Computed properties of Ta2Ti2PN3 (I4/mmm)

Ta2Ti2PN3 was derived from TaNbN2 (P4/mmm; itself made from NbN by substitution) by replacing Nb by Ti, then replacing 25% of the N by P in an ordered pattern.

How was it computed?
Structure relaxed by LDA in the program Quantum ESPRESSO. Relaxed separately: the machine-learned potential SevenNet-0.

Computing times, on virtual CPUs of a shared server
Method | k-points | One run
LDA (Quantum ESPRESSO) | 9×9×9 | 83 s on 6 CPUs
r2SCAN+rVV10 (VASP) | 9×9×9 | not given
SevenNet-0 | n/a | under 1 s on 1 CPU
One run is the wall time to compute the 8-atom cell from scratch, at fixed geometry with those k-points, plus any analysis of its bands, orbitals and charges, which differs between methods.

A machine-learned potential finds that this structure, once disturbed, distorts and gains at least 8 meV per atom. The density of states is a broadened average over interpolated bands, and can be 20% or more from the value at the Fermi level itself. The formation energy's elemental references include orthorhombic P.

Where are the atoms?
The crystal is tetragonal (I4/mmm). Its primitive cell in POSCAR format:
Ta2Ti2PN3
1.0
3.1377 -3.1377 0
3.1377 3.1377 0
-3.1377 0 4.4803
P N Ti Ta
1 3 2 2
Direct
0 0 0
0.5 0.5 0
0.25 0.75 0.5
0.75 0.25 0.5
0 0.5 0
0.5 0 0
0.2666 0.2666 0.5332
0.7334 0.7334 0.4668

What does the calculation predict?
Method | Formation energy (eV/atom) | Volume per atom (Å³) | Density of states within 0.4 eV of E_F (states/eV per atom)
LDA | −1.276 | 11.03 | 0.51
SevenNet-0 | −1.094 | 11.56 | n/a

It has no band gap in LDA, and the states at the Fermi level are mainly Ti d and Ta d.

What is known of its stability?
At 0 K, SevenNet-0 finds it unstable, with imaginary vibration at the zone centre (down to 133i cm⁻¹).